La2PdSn3 (Cm)

La2PdSn3 was built from Ca2PdSn3 (Cm) by replacing Ca by La.

How was it computed?
We optimised the atoms and lattice with plane-wave r2SCAN, keeping the symmetry. For comparison we relaxed it with PBEsol.

Computing times, on virtual CPUs of a shared AMD EPYC server
Method | k-points | One run
r2SCAN | 8×8×6 | 2.8 min on 1 CPU
PBEsol | 8×8×6 | 1.7 min on 1 CPU
r2SCAN+SOC | 8×8×6 | 2.1 min on 4 CPUs
HSE06 | 7×7×5 | 2.5 min on 6 CPUs
One run is the wall time to compute the 6-atom cell from scratch, at fixed geometry with those k-points, plus any analysis of its bands, orbitals and charges, which differs between methods.

The plasma energy is the unscreened one, from the bands' slopes on the Fermi surface, which was sampled on a fine grid of its own, and not on the k-mesh. It is not the plasmon's energy, which is shifted by transitions between bands. Among metals that have been measured, Drude fits to optical data mostly come within 10% of such values for simple and noble metals. They are up to about 40% lower for transition metals and their compounds, and lower still for strongly correlated ones. The mean over directions is a root mean square. The product ρλ of resistivity and mean free path follows from the Fermi surface alone, which was sampled on a fine grid of its own, and not on the k-mesh. It assumes one mean free path λ for all electrons, and gives neither ρ nor λ by itself. The smaller it is, the less resistivity a thin film's or wire's surfaces add. As a guide to real films it is rough: among metals that have been measured, fits to resistivity against thickness match it for some, and are larger for most, at times tenfold. The mean over directions is a harmonic one.

Where are the atoms?
The crystal is monoclinic (Cm). Its primitive cell in extended XYZ format, in Å:
6
Lattice="5.8667 -2.3725 0.196 5.8667 2.3725 0.196 -5.2399 0 5.5903" pbc="T T T"
La -5.105 0 5.583
La 8.392 0 2.589
Pd 5.034 0 2.731
Sn 3.093 0 4.735
Sn 3.63 0 0.428
Sn 0.112 0 3.332

What is known of its stability?
At 0 K, r2SCAN finds no imaginary vibration in a supercell of 108 atoms.

What does the calculation predict?
Property | Method and value
Formation energy (eV/atom) | r2SCAN gives −0.821, PBEsol gives −0.815
Volume per atom (Å³) | r2SCAN gives 26.75, PBEsol gives 25.71
Drude plasma energy (mean over directions), in eV | r2SCAN gives 1.83, PBEsol gives 1.96
Resistivity times mean free path, ρλ (mean over directions), in 10⁻¹⁶ Ω m² | r2SCAN gives 42.8, PBEsol gives 36.5

It has no band gap in r2SCAN, and the states at the Fermi level are mainly La d and Sn p. It has none in HSE06 either.